Relaxed structures: AlB3N4

Films of AlB3N4 with (11-20) faces were cut to different thicknesses. Each has the bulk's composition, and bare surfaces. Indices refer to the conventional cell of the ordered crystal (R3m). The in-plane lattice was held at the bulk's, and all atoms relaxed.

AlB3N4 (R3m), relaxed in HSE06 (VASP):
{"group": "R3m", "cell": {"a": 2.69, "c": 26.517}, "sites": [["Al", "3a", 0, 0, 0.4996], ["B", "3a", 0, 0, 0.0011], ["B", "3a", 0, 0, 0.2567], ["B", "3a", 0, 0, 0.7455], ["N", "3a", 0, 0, 0.059], ["N", "3a", 0, 0, 0.3147], ["N", "3a", 0, 0, 0.5705], ["N", "3a", 0, 0, 0.8029]]}

The (11-20) surface of AlB3N4 (R3m), 4.0 Å film, relaxed in HSE06 (VASP):
24
Lattice="8.9744 -0.0026 0 -0.8047 4.5885 0 0 0 15.6952" pbc="T T F"
N 3.367 1.416 6.276
Al 4.49 0.013 6.379
N 6.297 0.103 6.551
N 1.104 2.53 6.571
N 7.802 3.617 6.585
B 1.991 1.368 6.703
B -0.319 2.453 6.783
B 6.37 3.556 6.766
B 0.038 0.008 7.848
N 1.561 0.297 7.848
B 6.65 1.042 7.848
N 8.189 1.356 7.848
Al 4.03 2.239 7.848
N 5.893 2.448 7.848
B 1.531 3.484 7.848
N 3.02 3.721 7.848
B -0.319 2.453 8.912
B 6.37 3.556 8.929
B 1.991 1.368 8.992
N 6.297 0.103 9.144
N 1.104 2.53 9.124
N 7.802 3.617 9.11
Al 4.49 0.013 9.316
N 3.367 1.416 9.42

The (11-20) surface of AlB3N4 (R3m), 4.0 Å film, relaxed in PBEsol (VASP):
24
Lattice="9.0086 0.0001 0 -0.8064 4.598 0 0 0 15.6952" pbc="T T F"
N 3.379 1.424 6.264
Al 4.507 0.004 6.368
N 6.324 0.108 6.548
N 1.109 2.539 6.568
N 7.834 3.629 6.583
B 1.999 1.374 6.701
B -0.319 2.459 6.782
B 6.397 3.566 6.763
B 0.037 0.01 7.848
N 1.566 0.297 7.848
B 6.674 1.044 7.848
N 8.219 1.357 7.848
Al 4.05 2.24 7.848
N 5.92 2.451 7.848
B 1.534 3.494 7.848
N 3.026 3.729 7.848
B -0.319 2.459 8.913
B 6.397 3.566 8.933
B 1.999 1.374 8.994
N 6.324 0.108 9.147
N 1.109 2.539 9.127
N 7.834 3.629 9.112
Al 4.507 0.004 9.327
N 3.379 1.424 9.432

The (11-20) surface of AlB3N4 (R3m), 4.0 Å film, relaxed in r2SCAN (VASP):
24
Lattice="8.9964 -0.0059 0 -0.8084 4.6094 0 0 0 15.6952" pbc="T T F"
N 3.377 1.419 6.278
Al 4.501 0.011 6.374
N 6.31 0.098 6.543
N 1.105 2.538 6.562
N 7.818 3.626 6.576
B 1.996 1.377 6.692
B -0.321 2.466 6.771
B 6.384 3.573 6.753
B 0.039 0.012 7.848
N 1.563 0.296 7.848
B 6.665 1.049 7.848
N 8.207 1.358 7.848
Al 4.041 2.248 7.848
N 5.902 2.455 7.848
B 1.538 3.504 7.848
N 3.03 3.735 7.848
B -0.321 2.466 8.924
B 6.384 3.573 8.942
B 1.996 1.377 9.003
N 1.105 2.538 9.133
N 7.818 3.626 9.119
N 6.31 0.098 9.152
Al 4.501 0.011 9.321
N 3.377 1.419 9.417

The (11-20) surface of AlB3N4 (R3m), 5.4 Å film, relaxed in HSE06 (VASP):
32
Lattice="8.9744 -0.0026 0 -0.8047 4.5885 0 0 0 17.0428" pbc="T T F"
N 3.362 1.869 6.084
Al 4.576 0.565 6.406
B 2.042 1.596 6.518
N 1.533 0.266 6.612
N 5.373 4.138 6.557
B 0.133 0.026 6.679
N 8.168 1.06 6.714
B 6.332 3.112 6.805
N 7.74 3.346 6.844
B 6.785 0.814 6.882
B -0.263 2.337 6.903
N 1.135 2.573 7.062
N 5.809 1.831 7.213
B 1.612 3.913 7.206
Al 3.993 2.728 7.59
N 2.944 4.22 7.757
N 3.346 1.926 9.286
Al 4.395 0.433 9.453
B 2.014 1.619 9.837
N 5.407 4.125 9.83
N 1.537 0.279 9.981
B 0.139 0.042 10.14
B 6.734 0.818 10.238
N 8.143 1.052 10.199
B 6.383 3.109 10.16
N 7.766 3.355 10.328
B -0.269 2.321 10.364
N 1.131 2.56 10.431
N 5.775 1.844 10.486
B 1.64 3.89 10.524
Al 4.174 2.859 10.637
N 2.959 4.163 10.959

The (11-20) surface of AlB3N4 (R3m), 5.4 Å film, relaxed in PBEsol (VASP):
32
Lattice="9.0086 0.0001 0 -0.8064 4.598 0 0 0 17.0428" pbc="T T F"
N 3.371 1.888 6.082
Al 4.588 0.567 6.403
B 2.051 1.604 6.533
N 1.538 0.267 6.622
N 5.393 4.137 6.577
B 0.135 0.025 6.703
N 8.196 1.064 6.71
B 6.36 3.117 6.848
B 6.81 0.812 6.896
B -0.263 2.336 6.946
N 7.772 3.355 6.919
N 1.14 2.577 7.099
N 5.829 1.826 7.236
B 1.619 3.926 7.23
Al 4.023 2.748 7.594
N 2.954 4.238 7.768
N 3.357 1.939 9.275
Al 4.427 0.449 9.449
B 2.022 1.626 9.812
N 5.425 4.125 9.807
N 1.544 0.278 9.943
B 0.14 0.037 10.097
N 8.175 1.056 10.124
B 6.407 3.111 10.146
B 6.763 0.818 10.195
B -0.268 2.324 10.34
N 7.793 3.363 10.333
N 1.135 2.566 10.421
N 5.796 1.838 10.466
B 1.648 3.903 10.51
Al 4.185 2.866 10.64
N 2.968 4.187 10.961

The (11-20) surface of AlB3N4 (R3m), 5.4 Å film, relaxed in r2SCAN (VASP):
32
Lattice="8.9964 -0.0059 0 -0.8084 4.6094 0 0 0 17.0428" pbc="T T F"
N 3.366 1.874 6.093
Al 4.588 0.571 6.418
B 2.045 1.6 6.535
N 1.535 0.267 6.636
N 5.384 4.151 6.581
B 0.132 0.027 6.712
N 8.187 1.062 6.739
B 6.348 3.124 6.832
B 6.801 0.813 6.902
B -0.266 2.345 6.934
N 7.759 3.359 6.889
N 1.136 2.584 7.082
N 5.82 1.834 7.222
B 1.614 3.929 7.222
Al 4.009 2.749 7.586
N 2.952 4.237 7.764
N 3.356 1.933 9.278
Al 4.413 0.445 9.457
B 2.019 1.624 9.82
N 5.416 4.139 9.82
N 1.54 0.279 9.961
B 0.138 0.041 10.109
B 6.397 3.118 10.141
B 6.753 0.819 10.211
N 8.163 1.054 10.154
B -0.272 2.331 10.331
N 7.782 3.366 10.304
N 1.13 2.571 10.407
N 5.789 1.846 10.462
B 1.641 3.905 10.508
Al 4.184 2.876 10.624
N 2.962 4.179 10.95

The (11-20) surface of AlB3N4 (R3m), 6.7 Å film, relaxed in HSE06 (VASP):
40
Lattice="8.9744 -0.0026 0 -0.8047 4.5885 0 0 0 18.3904" pbc="T T F"
N 3.324 1.395 6.178
Al 4.497 0.04 6.294
N 6.293 0.136 6.632
B 1.971 1.34 6.741
N 1.087 2.512 6.65
N 7.806 3.634 6.696
B -0.325 2.455 6.906
B 6.38 3.581 6.881
Al 4.042 2.253 7.657
N 3.033 3.721 7.706
N 1.57 0.299 7.85
B 1.541 3.466 7.816
B 0.042 0.01 7.865
B 6.666 1.085 7.857
N 8.2 1.385 7.884
N 5.898 2.5 7.854
N 6.324 0.248 9.195
B 1.967 1.185 9.195
N 3.472 1.448 9.195
B -0.366 2.304 9.195
N 1.169 2.61 9.195
B 6.28 3.418 9.195
N 7.83 3.724 9.195
Al 3.661 4.54 9.195
B 0.042 0.01 10.526
N 1.57 0.299 10.541
B 6.666 1.085 10.533
N 8.2 1.385 10.506
N 5.898 2.5 10.537
B 1.541 3.466 10.574
Al 4.042 2.253 10.733
N 3.033 3.721 10.684
B -0.325 2.455 11.484
B 6.38 3.581 11.51
B 1.971 1.34 11.65
N 1.087 2.512 11.74
N 7.806 3.634 11.695
N 6.293 0.136 11.758
Al 4.497 0.04 12.097
N 3.324 1.395 12.213

The (11-20) surface of AlB3N4 (R3m), 6.7 Å film, relaxed in PBEsol (VASP):
40
Lattice="9.0086 0.0001 0 -0.8064 4.598 0 0 0 18.3904" pbc="T T F"
N 3.334 1.404 6.161
Al 4.512 0.032 6.28
N 6.317 0.137 6.632
N 1.092 2.52 6.647
B 1.98 1.346 6.735
N 7.837 3.646 6.694
B -0.326 2.461 6.903
B 6.405 3.588 6.876
Al 4.062 2.257 7.651
N 3.039 3.729 7.705
N 1.576 0.301 7.846
B 1.545 3.477 7.815
B 0.042 0.012 7.862
B 6.692 1.088 7.855
N 8.231 1.388 7.88
N 5.926 2.502 7.852
N 6.355 0.249 9.195
B 1.974 1.192 9.195
N 3.481 1.453 9.195
B -0.366 2.312 9.195
N 1.173 2.618 9.195
B 6.307 3.427 9.195
N 7.863 3.735 9.195
Al 3.684 4.553 9.195
B 0.042 0.012 10.529
N 1.576 0.301 10.544
B 6.692 1.088 10.536
N 8.231 1.388 10.51
N 5.926 2.502 10.538
B 1.545 3.477 10.576
Al 4.062 2.257 10.74
N 3.039 3.729 10.685
B -0.326 2.461 11.487
B 6.405 3.588 11.514
B 1.98 1.346 11.655
N 1.092 2.52 11.744
N 7.837 3.646 11.697
N 6.317 0.137 11.759
Al 4.512 0.032 12.11
N 3.334 1.404 12.23

The (11-20) surface of AlB3N4 (R3m), 6.7 Å film, relaxed in r2SCAN (VASP):
40
Lattice="8.9964 -0.0059 0 -0.8084 4.6094 0 0 0 18.3904" pbc="T T F"
N 3.336 1.398 6.176
Al 4.51 0.038 6.286
N 6.309 0.133 6.619
N 1.089 2.522 6.638
B 1.976 1.348 6.726
N 7.823 3.645 6.683
B -0.327 2.467 6.892
B 6.393 3.594 6.864
Al 4.051 2.262 7.653
N 3.044 3.736 7.704
N 1.573 0.3 7.841
B 6.68 1.089 7.848
N 5.906 2.509 7.844
B 1.548 3.482 7.805
B 0.042 0.01 7.854
N 8.218 1.389 7.875
N 6.332 0.246 9.195
B 1.976 1.192 9.195
N 3.484 1.453 9.195
B -0.366 2.316 9.195
N 1.17 2.62 9.195
B 6.291 3.434 9.195
N 7.844 3.737 9.195
Al 3.665 4.561 9.195
B 0.042 0.01 10.536
N 1.573 0.3 10.55
B 6.68 1.089 10.542
N 8.218 1.389 10.515
N 5.906 2.509 10.547
B 1.548 3.482 10.585
Al 4.051 2.262 10.738
N 3.044 3.736 10.687
B -0.327 2.467 11.499
B 6.393 3.594 11.526
B 1.976 1.348 11.664
N 7.823 3.645 11.708
N 6.309 0.133 11.771
N 1.089 2.522 11.753
Al 4.51 0.038 12.104
N 3.336 1.398 12.215
